Relaxed structures: TaRuP

In TaRuP, every Ru atom was replaced by Os or Ir. Each began in the structure of TaRuP, and the atoms and the lattice relaxed within its symmetry.

TaOsP (Pnma), relaxed in PBEsol (Quantum ESPRESSO):
{"group": "Pnma", "cell": {"a": 6.294, "b": 3.75, "c": 7.13}, "sites": [["Os", "4c", 0.1458, 0.25, 0.4363], ["P", "4c", 0.2324, 0.75, 0.6244], ["Ta", "4c", 0.0231, 0.25, 0.8291]]}

TaIrP (Pnma), relaxed in PBEsol (Quantum ESPRESSO):
{"group": "Pnma", "cell": {"a": 6.037, "b": 3.923, "c": 7.176}, "sites": [["Ir", "4c", 0.1367, 0.25, 0.4256], ["P", "4c", 0.2491, 0.75, 0.6195], ["Ta", "4c", 0.0296, 0.25, 0.8298]]}
